Relaxed structures: BiSbTe3

In BiSbTe3, every Bi atom was replaced by Sc, Ga or In. Each began in the structure of BiSbTe3, and the atoms and the lattice relaxed within its symmetry.

InSbTe3 (Immm), relaxed in PBE (VASP):
{"group": "Immm", "cell": {"a": 4.418, "b": 6.273, "c": 23.032}, "sites": [["In", "4j", 0, 0.5, 0.0987], ["Sb", "4j", 0, 0.5, 0.3024], ["Te", "2b", 0, 0.5, 0.5], ["Te", "2c", 0, 0, 0.5], ["Te", "4i", 0, 0, 0.1083], ["Te", "4i", 0, 0, 0.3053]]}

InSbTe3 (Immm), held on the lattice of BiSbTe3, relaxed in PBE (VASP):
{"group": "Immm", "cell": {"a": 4.481, "b": 6.432, "c": 23.191}, "sites": [["In", "4j", 0, 0.5, 0.0994], ["Sb", "4j", 0, 0.5, 0.3034], ["Te", "2b", 0, 0.5, 0.5], ["Te", "2c", 0, 0, 0.5], ["Te", "4i", 0, 0, 0.1087], ["Te", "4i", 0, 0, 0.3054]]}
